Crystal record: Co4SnGe (Pmc21)

Co4SnGe was modelled from Co4SiGe (Pmc21; itself made from Co2Si by substitution) by replacing Si by Sn.

Method
Structure relaxed by PBEsol in the program VASP. Also run on that structure: r2SCAN (VASP). Relaxed separately: the machine-learned potential PET-OMat-S.

Computing times, on virtual CPUs of a shared Intel Xeon server
Method | k-points | One run
PBEsol (VASP) | 8×4×6 | 3.3 min on 12 CPUs
r2SCAN (VASP) | 8×4×6 | 12 min on 8 CPUs
PET-OMat-S | n/a | under 1 s on 1 CPU
One run is the wall time to compute the 12-atom cell from scratch, at fixed geometry with those k-points, plus any analysis of its bands, orbitals and charges, which differs between methods.

The density of states is a broadened average over interpolated bands, and can be 20% or more from the value at the Fermi level itself. The spins were started parallel, and another order may lie lower.

Structure
The crystal is orthorhombic (Pmc21). Its primitive cell in POSCAR format:
Co4SnGe
1.0
-3.897 0 0
0 7.3759 0
0 0 -5.0901
Sn Co Ge
2 8 2
Direct
0.5 0.8532 0.1941
0.5 0.1468 0.6941
0 0.3328 0.8447
0.5 0.2013 0.181
0 0.6672 0.3447
0.5 0.7987 0.681
0.5 0.4785 0.5328
0 0.0176 0.4393
0.5 0.5215 0.0328
0 0.9824 0.9393
0 0.6488 0.8082
0 0.3512 0.3082

Properties
Formation energy (eV/atom): PBEsol gives −0.054, PET-OMat-S gives −0.001
Spin moment per atom (μB): PBEsol gives 0.43, r2SCAN gives 0.59
Volume per atom (Å³): PBEsol gives 12.19, PET-OMat-S gives 12.71
Bulk modulus (GPa): PET-OMat-S gives 164
Density of states within 0.4 eV of E_F (states/eV per atom): PBEsol gives 1.19, r2SCAN gives 0.82

It has no band gap in PBEsol, and the states at the Fermi level are mainly Co d.

Stability
At 0 K, PET-OMat-S finds no imaginary vibration in a supercell of 48 atoms.